Computed properties of NbW3CN3 (Amm2)

The starting structure is that of WN (P-6m2), with 1/4 of the N replaced by C and 1/4 of the W replaced by Nb in one ordered arrangement.

r2SCAN: meta-GGA DFT, gave the structure
HSE06: hybrid DFT, relaxed for itself

Computing times, on virtual CPUs of a shared Intel Xeon server
Method | k-points | One run
r2SCAN | 14×8×8 | 3.2 min on 1 CPU
r2SCAN+SOC | 14×8×8 | 3.6 min on 2 CPUs
HSE06 | 11×7×7 | 93 s on 6 CPUs
PBEsol+DMFT (w2dynamics) | 14×8×8 | not given
One run is the wall time to compute the 8-atom cell from scratch, at fixed geometry with those k-points, plus any analysis of its bands, orbitals and charges, which differs between methods. DMFT's k-points and times are for primitive cells, which can have fewer atoms, and one run covers its bands and all the iterations of its loop.

The formation energy's elemental references include diamond-cubic C. The resistivity is only the part that phonons cause in a perfect, ordered crystal, by the Boltzmann equation with harmonic phonons and no thermal expansion. In tests, half of 74 compounds measured 1.1 to 2 times r2SCAN's value, or 1.2 to 2.1 times PBEsol's, in part from their defects. A quarter measured more, carbides often several times as much, and a few about a third less than was computed. Spin-orbit coupling is left out, and can matter with W: in tests with Ta, W, Re, Ir and Pt, leaving it out put the resistivity 4 to 36% low. The mean over directions is the inverse of the mean conductivity, and is near a polycrystal's value. HSE06 tends to make a metal's bands too wide and its moments too large, so a GGA is often nearer to measurement.

The crystal is orthorhombic (Amm2). Its primitive cell in POSCAR format:
NbW3CN3
1.0
2.8475 0 0
0 2.9023 5.0326
0 -2.9023 5.0326
C N Nb W
1 3 1 3
Direct
0 0.1699 0.1699
0 0.1722 0.6592
0 0.6662 0.6662
0 0.6592 0.1722
0.5 0.9999 0.9999
0.5 0.4965 0.0021
0.5 0.5006 0.5006
0.5 0.0021 0.4965

At 0 K, r2SCAN finds no imaginary vibration in a supercell of 160 atoms.

Formation energy (eV/atom): r2SCAN gives −0.493, HSE06 gives −0.408
Volume per atom (Å³): r2SCAN gives 10.40, HSE06 gives 10.24
Resistivity from phonons at 300 K (mean over directions), in μΩ cm: r2SCAN gives 27.7

It has no band gap in r2SCAN, and the states at the Fermi level are mainly W d. It has none in HSE06 either. Dynamical mean-field theory (PBEsol+DMFT in w2dynamics; U = 3.1 eV and J = 0.48 eV on Nb d; a static U of 6 eV on N p) describes the paramagnet at 600 K. Such results depend on U and J, and some true Mott insulators stay metals. The paramagnet is a Fermi liquid. It has a mass enhancement of 1.0 and no large unscreened d moment.